Computed properties of ScLa2Y (I-4m2)

ScLa2Y was derived from MgLa2Y (I-4m2) by replacing Mg by Sc.

The geometry is from r2SCAN (our DFT code, 500 eV cutoff) under symmetry constraints. Values from the hybrid HSE06 (our DFT code) follow a separate relaxation.

Computing times, on virtual CPUs of a shared AMD EPYC server
Method | k-points | One run
r2SCAN (our DFT code) | 11×11×11 | 1.9 min on 1 CPU
mBEEF (VASP) | 11×11×11 | not given
r2SCAN+SOC (our DFT code) | 11×11×11 | 1.9 min on 2 CPUs
HISS (our DFT code) | 9×9×9 | 50 s on 8 CPUs
HSE06 (our DFT code) | 9×9×9 | 37 s on 8 CPUs
One run is the wall time to compute the 4-atom cell from scratch, at fixed geometry with those k-points, plus any analysis of its bands, orbitals and charges, which differs between methods.

The plasma energy is the unscreened one, from the bands' slopes on the Fermi surface, which was sampled on a fine grid of its own, and not on the k-mesh. It is not the plasmon's energy, which is shifted by transitions between bands. Among metals that have been measured, Drude fits to optical data mostly come within 10% of such values for simple and noble metals. They are up to about 40% lower for transition metals and their compounds, and lower still for strongly correlated ones. The mean over directions is a root mean square. The product ρλ of resistivity and mean free path follows from the Fermi surface alone, which was sampled on a fine grid of its own, and not on the k-mesh. It assumes one mean free path λ for all electrons, and gives neither ρ nor λ by itself. The smaller it is, the less resistivity a thin film's or wire's surfaces add. As a guide to real films it is rough: among metals that have been measured, fits to resistivity against thickness match it for some, and are larger for most, at times tenfold. The mean over directions is a harmonic one. HSE06 tends to make a metal's bands too wide and its moments too large, so a GGA is often nearer to measurement.

Tetragonal, I-4m2 (No. 119), with a = 5.073 Å, c = 10.241 Å
Sc 2c (0, 1/2, 1/4)
Y 2b (0, 0, 1/2)
La 2a (0, 0, 0), 2d (1/2, 0, 1/4)

At 0 K, r2SCAN finds a vibration that is very soft or unstable, though PBEsol in our DFT code finds no imaginary vibration in a supercell of 256 atoms. In r2SCAN it is unstable against its elements.

Formation energy (eV/atom): r2SCAN gives 0.079, HSE06 gives 0.088
Volume per atom (Å³): r2SCAN gives 32.94, HSE06 gives 33.76
Drude plasma energy (mean over directions), in eV: r2SCAN gives 3.29
Resistivity times mean free path, ρλ (mean over directions), in 10⁻¹⁶ Ω m²: r2SCAN gives 13.5

It has no band gap in r2SCAN, and the states at the Fermi level are mainly La d and Sc d. It has none in HISS or HSE06 either. WC in the program GPAW has no result, as it didn't converge within the allowed steps.